SrCaPb2TeSe3 (Pm)

SrCaPb2TeSe3 was modelled from SrCaSn2Te4 (P2/m) by replacing 75% of the Te by S in an ordered pattern, then replacing Sn by Pb, then replacing S by Se.

The geometry is from HSE06 (our DFT code, 420 eV cutoff) under symmetry constraints. Single-point runs followed with G0W0@r2SCAN (VASP). Values from r2SCAN (our DFT code) follow a separate relaxation.

Computing times, on virtual CPUs of a shared Intel Xeon server
Method | k-points | One run
HSE06 (our DFT code) | 2×4×2 | 2.5 min on 1 CPU
r2SCAN (our DFT code) | 4×7×4 | 3.7 min on 2 CPUs
mBJ (VASP) | 4×7×4 | not given
r2SCAN-L (VASP) | 4×7×4 | not given
HSEsol (VASP) | 2×4×2 | not given
G0W0@r2SCAN (VASP) | 2×3×2 | not given
evGW0@r2SCAN (VASP) | 2×3×2 | not given
One run is the wall time to compute the 8-atom cell from scratch, at fixed geometry with those k-points, plus any analysis of its bands, orbitals and charges, which differs between methods. Semilocal runs correct the energies, forces and stresses of HSE06 (our DFT code) for a coarse k-mesh, and a single run's time leaves them out.

The G0W0@r2SCAN gap is rough, as its basis and k-mesh aren't fully converged. Spin-orbit coupling is left out of the properties listed below, though the crystal holds Pb and Te. The HSE06 k-mesh is coarse, which can put its gap about 0.05 eV off.

Property | HSE06 | G0W0@r2SCAN | r2SCAN
Band gap (eV) | 2.01 | 2.23 | 1.81
Formation energy (eV/atom) | −1.317 | n/a | −1.404
Volume per atom (Å³) | 30.69 | n/a | 30.75
Harmonic-mean electron mass (m_e) | n/a | n/a | 0.244
Harmonic-mean hole mass (m_e) | n/a | n/a | 0.34

In HSE06 the gap is direct. The self-consistent evGW0@r2SCAN in the program VASP gives a band gap of 2.23 eV. LDA in the program GPAW disagrees on the band gap, giving 1.24 eV.

At 0 K, HSE06 finds no imaginary vibration at the zone centre.

The crystal is monoclinic (Pm). Its primitive cell in extended XYZ format, in Å:
8
Lattice="7.6433 0 0.0122 0 4.4215 0 -2.5314 0 7.2616" pbc="T T T"
Ca 3.763 2.211 0.062
Sr 0.056 0 0.102
Pb -1.223 2.211 3.649
Pb 2.529 0 3.544
Se 0.042 0 5.5
Se 5.043 0 1.768
Se 1.34 2.211 1.759
Te 3.786 2.211 5.437

Sr has 4 Se at 3.05 to 3.13 and 2 Te at 3.25 Å; Ca has 5 Se at 2.96 to 3.10 and 1 Te at 3.18 Å.